Relaxed structures: W4Mo

Films of W4Mo with (100) faces were cut to different thicknesses. Each has the bulk's composition, and bare surfaces. Indices refer to the conventional cell of the ordered crystal (C2/m). On the cubic axes of the simpler crystal in which Mo and W aren't told apart, (100) is of the type {211}. The in-plane lattice was held at the bulk's, and all atoms relaxed.

W4Mo (C2/m), relaxed in PBEsol (Quantum ESPRESSO):
{"group": "C2/m", "cell": {"a": 12.991, "b": 4.451, "c": 2.726, "beta": 98.02}, "sites": [["Mo", "2c", 0, 0, 0.5], ["W", "4i", 0.0998, 0.5, 0.898], ["W", "4i", 0.1998, 0, 0.3]]}

The (100) surface of W4Mo (C2/m), 6.4 Å film, relaxed in PBEsol (Quantum ESPRESSO):
5
Lattice="4.4507 0 0 0 2.7259 0 0 0 18.1472" pbc="T T F"
W 2.225 1.277 6.648
W 0 2.238 7.785
Mo 2.225 0.457 9.074
W 0 1.401 10.362
W 2.225 2.362 11.499

The (100) surface of W4Mo (C2/m), 12.9 Å film, relaxed in PBEsol (Quantum ESPRESSO):
10
Lattice="4.4507 0 0 0 2.7259 0 0 0 24.5858" pbc="T T F"
W 2.225 1.279 6.688
W 0 2.263 7.769
Mo 2.225 0.49 9.074
W 0 1.371 10.354
W 2.225 2.283 11.664
W 0 0.449 12.921
W 2.225 1.362 14.232
Mo 0 2.242 15.511
W 2.225 0.469 16.816
W 0 1.454 17.897

The (100) surface of W4Mo (C2/m), 19.3 Å film, relaxed in PBEsol (Quantum ESPRESSO):
15
Lattice="4.4507 0 0 0 2.7259 0 0 0 31.0244" pbc="T T F"
W 2.225 1.257 6.687
W 0 2.248 7.77
Mo 2.225 0.471 9.069
W 0 1.364 10.353
W 2.225 2.27 11.665
W 0 0.448 12.94
W 2.225 1.375 14.224
Mo 0 2.276 15.512
W 2.225 0.451 16.801
W 0 1.378 18.085
W 2.225 2.282 19.36
W 0 0.463 20.671
Mo 2.225 1.355 21.955
W 0 2.304 23.255
W 2.225 0.569 24.337
